Relaxed structures: ScAl5N6

One point defect at a time was put into ScAl5N6: N vacancy (site 1 of 6); N vacancy (site 2 of 6). The perfect cell has 36 atoms. Its lattice was held, and the atoms relaxed.

ScAl5N6 (Cm), relaxed in PBEsol (VASP):
{"group": "Cm", "cell": {"a": 11.46, "b": 3.174, "c": 7.481, "beta": 103.3}, "sites": [["Al", "2a", 0.057, 0.5, 0.1178], ["Al", "2a", 0.2237, 0, 0.4394], ["Al", "2a", 0.2823, 0, 0.0621], ["Al", "2a", 0.3845, 0.5, 0.7763], ["Al", "2a", 0.4408, 0.5, 0.3844], ["N", "2a", 0.0015, 0, 0.6379], ["N", "2a", 0.0717, 0, 0.2635], ["N", "2a", 0.1906, 0.5, 0.0042], ["N", "2a", 0.2419, 0.5, 0.5858], ["N", "2a", 0.3515, 0, 0.3141], ["N", "2a", 0.4085, 0, 0.9277], ["Sc", "2a", 0.1059, 0.5, 0.7267]]}

A neutral N vacancy (site 1 of 6) in ScAl5N6 (Cm), 36-atom cell, spin-polarized, relaxed in PBEsol (VASP):
35
Lattice="-5.7297 -4.7603 -0.0505 5.7297 -4.7603 0.0505 -1.785 0 7.2651" pbc="T T T"
N -3.558 -6.343 -0.002
N 2.174 -4.76 0.019
N -3.558 -3.177 -0.002
Al -2.605 -4.76 0.426
Al 3.114 -6.348 0.469
Al 3.114 -3.173 0.469
Al 0.447 -4.76 0.846
Al 0.447 -7.936 0.864
Al 0.447 -1.585 0.864
N 0.346 -6.346 1.923
N -5.385 -4.76 1.877
N 0.346 -3.174 1.923
N -2.281 -7.937 2.273
N -2.265 -4.76 2.262
N -2.281 -1.584 2.273
Al -1.369 -6.343 2.795
Al 4.357 -4.76 2.833
Al -1.369 -3.178 2.795
Al 1.768 -6.376 3.228
Al -3.945 -4.76 3.154
Al 1.768 -3.145 3.228
N -3.995 -6.317 4.238
N -3.995 -3.204 4.238
N -1.105 -6.327 4.641
N -1.105 -3.194 4.641
N 4.551 -4.76 4.683
Sc 0.047 -4.76 5.21
Sc -0.088 -7.932 5.286
Sc -0.088 -1.589 5.286
Al -2.694 -6.331 5.635
Al -2.694 -3.189 5.635
Al 2.99 -4.76 5.703
N -2.699 -7.919 6.748
N -2.715 -4.76 6.743
N -2.699 -1.602 6.748

A neutral N vacancy (site 2 of 6) in ScAl5N6 (Cm), 36-atom cell, spin-polarized, relaxed in PBEsol (VASP):
35
Lattice="-5.7297 -4.7603 -0.0505 5.7297 -4.7603 0.0505 -1.785 0 7.2651" pbc="T T T"
N -3.547 -6.347 -0.003
Al -2.605 -4.76 0.427
Al 3.12 -6.347 0.476
Al 3.124 -3.173 0.478
Al 0.462 -7.937 0.836
Al 0.462 -4.757 0.836
Al 0.451 -1.587 0.863
N 0.374 -6.347 1.873
N -5.364 -4.759 1.873
N 0.366 -3.175 1.924
N -2.255 -7.93 2.28
N -2.255 -4.764 2.28
N -2.261 -1.587 2.273
Al -1.318 -6.347 2.813
Al 4.379 -4.758 2.838
Al -1.351 -3.176 2.788
Al 1.758 -6.347 3.213
Al -3.946 -4.751 3.183
Al 1.784 -3.183 3.233
N -4.036 -3.161 4.246
N -3.964 -6.347 4.253
N 1.694 -4.773 4.296
N -1.123 -9.49 4.649
N -1.123 -3.205 4.649
Sc -0.171 -7.835 5.262
Sc -0.171 -4.859 5.262
Sc -0.077 -1.587 5.293
Al -2.735 -3.164 5.632
Al -2.672 -6.347 5.667
Al 2.995 -4.77 5.682
N -2.704 -7.954 6.733
N -2.704 -4.74 6.733
N -2.698 -1.587 6.736
N -5.324 -3.181 7.226
N 0.406 -4.753 7.277
